Relaxed structures: YbGa2Al2

One point defect at a time was put into YbGa2Al2: Ga vacancy; Al-on-Yb antisite; N interstitial. The perfect cell has 25 atoms. Its lattice was held, and the atoms relaxed.

YbGa2Al2 (I4/mmm), relaxed in r2SCAN:
{"group": "I4/mmm", "cell": {"a": 4.165, "c": 10.955}, "sites": [["Al", "4d", 0, 0.5, 0.25], ["Ga", "4e", 0, 0, 0.3887], ["Yb", "2a", 0, 0, 0]]}

YbGa2Al2 (I4/mmm), relaxed in PBEsol:
{"group": "I4/mmm", "cell": {"a": 4.126, "c": 10.992}, "sites": [["Al", "4d", 0, 0.5, 0.25], ["Ga", "4e", 0, 0, 0.3898], ["Yb", "2a", 0, 0, 0]]}

A neutral Ga vacancy in YbGa2Al2 (I4/mmm), 25-atom cell, relaxed in r2SCAN:
{"group": "I4", "cell": {"a": 9.313, "c": 10.955}, "sites": [["Al", "4b", 0, 0.5, 0.3497], ["Al", "8c", 0.0939, 0.8129, 0.8602], ["Al", "8c", 0.0965, 0.8063, 0.3446], ["Ga", "2a", 0, 0, 0.1804], ["Ga", "8c", 0.0994, 0.2967, 0.7129], ["Ga", "8c", 0.1041, 0.3, 0.4884], ["Yb", "2a", 0, 0, 0.5996], ["Yb", "8c", 0.1021, 0.3033, 0.1015]]}

A neutral Ga vacancy in YbGa2Al2 (I4/mmm), 25-atom cell, relaxed in PBEsol:
{"group": "I4", "cell": {"a": 9.226, "c": 10.992}, "sites": [["Al", "4b", 0, 0.5, 0.3499], ["Al", "8c", 0.0941, 0.8133, 0.8659], ["Al", "8c", 0.0969, 0.8078, 0.3405], ["Ga", "2a", 0, 0, 0.1652], ["Ga", "8c", 0.0983, 0.2936, 0.7132], ["Ga", "8c", 0.1013, 0.2971, 0.4896], ["Yb", "2a", 0, 0, 0.6003], ["Yb", "8c", 0.1023, 0.3062, 0.102]]}

A neutral Al-on-Yb antisite in YbGa2Al2 (I4/mmm), 25-atom cell, relaxed in r2SCAN:
{"group": "I4/m", "cell": {"a": 9.313, "c": 10.955}, "sites": [["Al", "2a", 0, 0, 0], ["Al", "4d", 0, 0.5, 0.25], ["Al", "16i", 0.0988, 0.7999, 0.2487], ["Ga", "4e", 0, 0, 0.3889], ["Ga", "16i", 0.101, 0.299, 0.1107], ["Yb", "8h", 0.0978, 0.3014, 0.5]]}

A neutral Al-on-Yb antisite in YbGa2Al2 (I4/mmm), 25-atom cell, relaxed in PBEsol:
{"group": "I4/m", "cell": {"a": 9.226, "c": 10.992}, "sites": [["Al", "2a", 0, 0, 0], ["Al", "4d", 0, 0.5, 0.25], ["Al", "16i", 0.099, 0.7994, 0.2496], ["Ga", "4e", 0, 0, 0.3899], ["Ga", "16i", 0.1005, 0.2982, 0.1097], ["Yb", "8h", 0.0974, 0.3015, 0.5]]}

A neutral N interstitial in YbGa2Al2 (I4/mmm), 25-atom cell, relaxed in r2SCAN:
26
Lattice="6.2475 2.0825 5.4773 2.0825 -6.2475 -5.4773 6.2475 2.0825 -5.4773" pbc="T T T"
Al 6.23 -4.173 -8.157
Al 8.365 -2.078 -8.233
Ga 8.332 -4.147 -6.677
Yb 10.413 -2.083 -5.49
Yb 6.24 -1.986 -5.461
Yb 6.255 1.986 -5.461
Ga 4.165 -4.165 -4.243
Ga 8.338 -4.1 -4.249
Ga 12.487 -0.065 -4.249
Ga 4.119 -0.002 -4.175
Ga 8.376 0.002 -4.175
Al 6.213 -4.169 -2.755
Al 4.159 -2.095 -2.709
Al 8.348 -2.075 -2.68
Al 6.248 0 -2.708
Al 10.394 0 -2.703
Al 8.336 2.095 -2.709
Ga 6.246 -2.1 -1.2
Ga 10.413 -2.083 -1.174
N 12.495 2.083 -1.157
Ga 2.096 -2.092 -1.143
Ga 10.399 2.092 -1.143
Yb 4.144 -0.004 0.051
Yb 8.351 0.004 0.051
Al 6.248 0 2.495
Al 8.348 2.082 2.774

A neutral N interstitial in YbGa2Al2 (I4/mmm), 25-atom cell, relaxed in PBEsol:
26
Lattice="6.1891 2.063 5.4958 2.063 -6.1891 -5.4958 6.1891 2.063 -5.4958" pbc="T T T"
Al 8.281 -2.06 -8.259
Al 6.175 -4.136 -8.18
Ga 8.26 -4.11 -6.687
Yb 10.315 -2.063 -5.503
Yb 6.179 -1.972 -5.476
Yb 6.199 1.972 -5.476
Ga 4.126 -4.126 -4.268
Ga 8.258 -4.05 -4.274
Ga 12.372 -0.076 -4.274
Ga 4.078 0.002 -4.205
Ga 8.3 -0.002 -4.205
Al 6.16 -4.129 -2.763
Al 4.12 -2.073 -2.725
Al 8.266 -2.053 -2.685
Al 6.189 0 -2.723
Al 10.306 0 -2.713
Al 8.259 2.073 -2.725
Ga 6.181 -2.079 -1.191
Ga 10.315 -2.063 -1.165
N 12.378 2.063 -1.155
Ga 2.09 -2.075 -1.136
Ga 10.288 2.075 -1.136
Yb 4.11 0 0.049
Yb 8.268 0 0.049
Al 6.189 0 2.499
Al 8.262 2.063 2.783
